Relaxed structures: NbPtGe

Films of NbPtGe with (010) faces were cut to different thicknesses. Each has the bulk's composition, and bare surfaces. The in-plane lattice was held at the bulk's, and all atoms relaxed.

The (010) surface of NbPtGe (Pnma), 3.9 Å film, relaxed in r2SCAN:
12
Lattice="7.5529 0 0 0 6.5244 0 0 0 14.9687" pbc="T T F"
Ge 0.964 1.813 6.084
Ge 2.813 5.075 6.084
Pt 3.246 1.008 6.749
Pt 0.531 4.27 6.749
Nb 6.522 0.064 6.85
Nb 4.808 3.326 6.85
Nb 2.745 3.198 8.119
Nb 1.031 6.46 8.119
Pt 7.022 2.255 8.219
Pt 4.307 5.517 8.219
Ge 4.74 1.449 8.884
Ge 6.589 4.712 8.884

The (010) surface of NbPtGe (Pnma), 3.9 Å film, relaxed in PBEsol:
12
Lattice="7.4907 0 0 0 6.4 0 0 0 14.9687" pbc="T T F"
Ge 0.957 1.742 6.058
Ge 2.789 4.942 6.058
Pt 3.286 0.991 6.695
Pt 0.459 4.191 6.695
Nb 6.401 0.083 6.885
Nb 4.835 3.283 6.885
Nb 2.655 3.117 8.083
Nb 1.09 6.317 8.083
Pt 7.031 2.209 8.273
Pt 4.205 5.409 8.273
Ge 4.702 1.458 8.911
Ge 6.534 4.658 8.911

The (010) surface of NbPtGe (Pnma), 3.9 Å film, relaxed in r2SCAN+SOC:
12
Lattice="7.5451 0 0 0 6.5133 0 0 0 14.9687" pbc="T T F"
Ge 0.965 1.806 6.08
Ge 2.808 5.062 6.08
Pt 3.254 1.006 6.75
Pt 0.519 4.263 6.75
Nb 6.501 0.072 6.854
Nb 4.816 3.329 6.854
Nb 2.729 3.185 8.114
Nb 1.044 6.441 8.114
Pt 7.027 2.25 8.219
Pt 4.291 5.507 8.219
Ge 4.738 1.451 8.889
Ge 6.58 4.708 8.889

The (010) surface of NbPtGe (Pnma), 5.9 Å film, relaxed in r2SCAN:
18
Lattice="7.5529 0 0 0 6.5244 0 0 0 16.9375" pbc="T T F"
Ge 0.941 1.813 6.204
Ge 2.835 5.075 6.204
Pt 3.224 1.041 6.648
Pt 0.553 4.304 6.648
Nb 6.617 0.075 6.86
Nb 4.713 3.337 6.86
Ge 4.899 1.327 8.469
Pt 7.264 2.284 8.469
Nb 2.534 3.199 8.469
Ge 6.43 4.589 8.469
Pt 4.066 5.546 8.469
Nb 1.242 6.461 8.469
Nb 6.617 0.075 10.077
Nb 4.713 3.337 10.077
Pt 3.224 1.041 10.289
Pt 0.553 4.304 10.289
Ge 0.941 1.813 10.734
Ge 2.835 5.075 10.734

The (010) surface of NbPtGe (Pnma), 5.9 Å film, relaxed in PBEsol:
18
Lattice="7.4907 0 0 0 6.4 0 0 0 16.9375" pbc="T T F"
Ge 0.843 1.608 6.222
Ge 2.902 4.808 6.222
Pt 3.202 0.971 6.621
Pt 0.543 4.171 6.621
Nb 6.159 0.217 6.8
Nb 5.077 3.417 6.8
Ge 4.698 1.522 8.469
Pt 7.224 2.226 8.469
Nb 2.43 3.085 8.469
Ge 6.538 4.722 8.469
Pt 4.012 5.426 8.469
Nb 1.316 6.285 8.469
Nb 6.159 0.217 10.138
Nb 5.077 3.417 10.138
Pt 3.202 0.971 10.317
Pt 0.543 4.171 10.317
Ge 0.843 1.608 10.715
Ge 2.902 4.808 10.715

The (010) surface of NbPtGe (Pnma), 5.9 Å film, relaxed in r2SCAN+SOC:
18
Lattice="7.5451 0 0 0 6.5133 0 0 0 16.9375" pbc="T T F"
Ge 0.955 1.804 6.207
Ge 2.818 5.061 6.207
Pt 3.238 1.036 6.648
Pt 0.534 4.293 6.648
Nb 6.602 0.083 6.85
Nb 4.715 3.34 6.85
Ge 4.897 1.334 8.469
Pt 7.26 2.281 8.469
Nb 2.532 3.184 8.469
Ge 6.42 4.591 8.469
Pt 4.057 5.538 8.469
Nb 1.241 6.44 8.469
Nb 6.602 0.083 10.087
Nb 4.715 3.34 10.087
Pt 3.238 1.036 10.289
Pt 0.534 4.293 10.289
Ge 0.955 1.804 10.73
Ge 2.818 5.061 10.73

The (010) surface of NbPtGe (Pnma), 7.9 Å film, relaxed in r2SCAN:
24
Lattice="7.5529 0 0 0 6.5244 0 0 0 18.9062" pbc="T T F"
Ge 0.974 1.803 6.213
Ge 2.802 5.065 6.213
Pt 3.252 0.987 6.676
Pt 0.525 4.249 6.676
Nb 6.611 0.102 6.798
Nb 4.719 3.364 6.798
Nb 2.586 3.123 8.4
Nb 1.191 6.385 8.4
Ge 4.816 1.408 8.53
Pt 7.128 2.228 8.457
Ge 6.513 4.67 8.53
Pt 4.201 5.49 8.457
Pt 3.352 1.034 10.449
Ge 1.04 1.854 10.376
Pt 0.425 4.297 10.449
Ge 2.737 5.116 10.376
Nb 6.362 0.139 10.506
Nb 4.967 3.401 10.506
Nb 2.834 3.16 12.108
Nb 0.942 6.422 12.108
Pt 7.028 2.275 12.23
Pt 4.301 5.537 12.23
Ge 4.75 1.459 12.694
Ge 6.579 4.722 12.694

The (010) surface of NbPtGe (Pnma), 7.9 Å film, relaxed in PBEsol:
24
Lattice="7.4907 0 0 0 6.4 0 0 0 18.9062" pbc="T T F"
Ge 0.899 1.631 6.243
Ge 2.846 4.831 6.243
Pt 3.293 0.942 6.633
Pt 0.452 4.142 6.633
Nb 6.193 0.187 6.753
Nb 5.043 3.387 6.753
Nb 2.465 3.024 8.348
Nb 1.28 6.224 8.348
Ge 4.738 1.515 8.542
Pt 7.092 2.201 8.468
Ge 6.498 4.715 8.542
Pt 4.144 5.401 8.468
Pt 3.347 0.999 10.438
Ge 0.993 1.685 10.364
Pt 0.399 4.199 10.438
Ge 2.753 4.885 10.364
Nb 6.21 0.176 10.558
Nb 5.026 3.376 10.558
Nb 2.448 3.013 12.153
Nb 1.298 6.213 12.153
Pt 7.039 2.258 12.273
Pt 4.197 5.458 12.273
Ge 4.645 1.569 12.663
Ge 6.592 4.769 12.663

The (010) surface of NbPtGe (Pnma), 7.9 Å film, relaxed in r2SCAN+SOC:
24
Lattice="7.5451 0 0 0 6.5133 0 0 0 18.9062" pbc="T T F"
Ge 0.982 1.79 6.202
Ge 2.791 5.046 6.202
Pt 3.27 0.984 6.673
Pt 0.503 4.24 6.673
Nb 6.595 0.09 6.787
Nb 4.723 3.347 6.787
Pt 7.113 2.224 8.437
Nb 2.573 3.114 8.389
Pt 4.205 5.48 8.437
Nb 1.199 6.371 8.389
Ge 4.803 1.414 8.551
Ge 6.514 4.671 8.551
Ge 1.031 1.843 10.355
Ge 2.742 5.099 10.355
Nb 6.346 0.142 10.517
Pt 3.34 1.033 10.47
Nb 4.972 3.399 10.517
Pt 0.432 4.289 10.47
Nb 2.822 3.167 12.119
Nb 0.95 6.423 12.119
Pt 7.042 2.273 12.233
Pt 4.275 5.53 12.233
Ge 4.755 1.467 12.704
Ge 6.563 4.724 12.704

The (010) surface of NbPtGe (Pnma), 9.8 Å film, relaxed in r2SCAN:
30
Lattice="7.5529 0 0 0 6.5244 0 0 0 20.875" pbc="T T F"
Ge 0.969 1.773 6.241
Ge 2.808 5.036 6.241
Pt 3.308 1.002 6.657
Pt 0.468 4.264 6.657
Nb 6.525 0.147 6.812
Nb 4.804 3.409 6.812
Nb 2.563 3.124 8.35
Nb 1.214 6.386 8.35
Pt 7.164 2.272 8.477
Pt 4.166 5.534 8.477
Ge 4.798 1.473 8.556
Ge 6.531 4.735 8.556
Nb 6.249 0.193 10.437
Pt 3.251 0.994 10.437
Ge 0.953 1.684 10.437
Nb 5.08 3.456 10.437
Pt 0.526 4.257 10.437
Ge 2.823 4.947 10.437
Ge 4.798 1.473 12.319
Ge 6.531 4.735 12.319
Pt 7.164 2.272 12.398
Pt 4.166 5.534 12.398
Nb 2.563 3.124 12.525
Nb 1.214 6.386 12.525
Nb 6.525 0.147 14.063
Nb 4.804 3.409 14.063
Pt 3.308 1.002 14.218
Pt 0.468 4.264 14.218
Ge 0.969 1.773 14.634
Ge 2.808 5.036 14.634

The (010) surface of NbPtGe (Pnma), 9.8 Å film, relaxed in PBEsol:
30
Lattice="7.4907 0 0 0 6.4 0 0 0 20.875" pbc="T T F"
Ge 0.892 1.644 6.23
Ge 2.854 4.844 6.23
Pt 3.302 0.956 6.614
Pt 0.443 4.156 6.614
Nb 6.18 0.23 6.781
Nb 5.056 3.43 6.781
Nb 2.441 3.043 8.307
Nb 1.304 6.243 8.307
Ge 4.702 1.545 8.547
Pt 7.123 2.224 8.483
Ge 6.535 4.745 8.547
Pt 4.113 5.424 8.483
Nb 6.145 0.205 10.437
Pt 3.233 0.958 10.437
Ge 0.936 1.58 10.437
Nb 5.091 3.405 10.437
Pt 0.512 4.158 10.437
Ge 2.809 4.78 10.437
Ge 4.702 1.545 12.328
Ge 6.535 4.745 12.328
Pt 7.123 2.224 12.392
Pt 4.113 5.424 12.392
Nb 2.441 3.043 12.568
Nb 1.304 6.243 12.568
Nb 6.18 0.23 14.094
Nb 5.056 3.43 14.094
Pt 3.302 0.956 14.261
Pt 0.443 4.156 14.261
Ge 0.892 1.644 14.645
Ge 2.854 4.844 14.645

The (010) surface of NbPtGe (Pnma), 9.8 Å film, relaxed in r2SCAN+SOC:
30
Lattice="7.5451 0 0 0 6.5133 0 0 0 20.875" pbc="T T F"
Ge 0.973 1.77 6.235
Ge 2.8 5.027 6.235
Pt 3.318 1.002 6.653
Pt 0.455 4.259 6.653
Nb 6.512 0.145 6.805
Nb 4.806 3.402 6.805
Nb 2.551 3.117 8.343
Nb 1.222 6.374 8.343
Pt 7.155 2.268 8.472
Pt 4.163 5.525 8.472
Ge 4.79 1.476 8.56
Ge 6.527 4.733 8.56
Nb 6.24 0.193 10.437
Pt 3.246 0.989 10.437
Ge 0.95 1.678 10.437
Nb 5.077 3.45 10.437
Pt 0.527 4.245 10.437
Ge 2.823 4.935 10.437
Ge 4.79 1.476 12.315
Ge 6.527 4.733 12.315
Pt 7.155 2.268 12.403
Pt 4.163 5.525 12.403
Nb 2.551 3.117 12.532
Nb 1.222 6.374 12.532
Nb 6.512 0.145 14.07
Nb 4.806 3.402 14.07
Pt 3.318 1.002 14.222
Pt 0.455 4.259 14.222
Ge 0.973 1.77 14.64
Ge 2.8 5.027 14.64
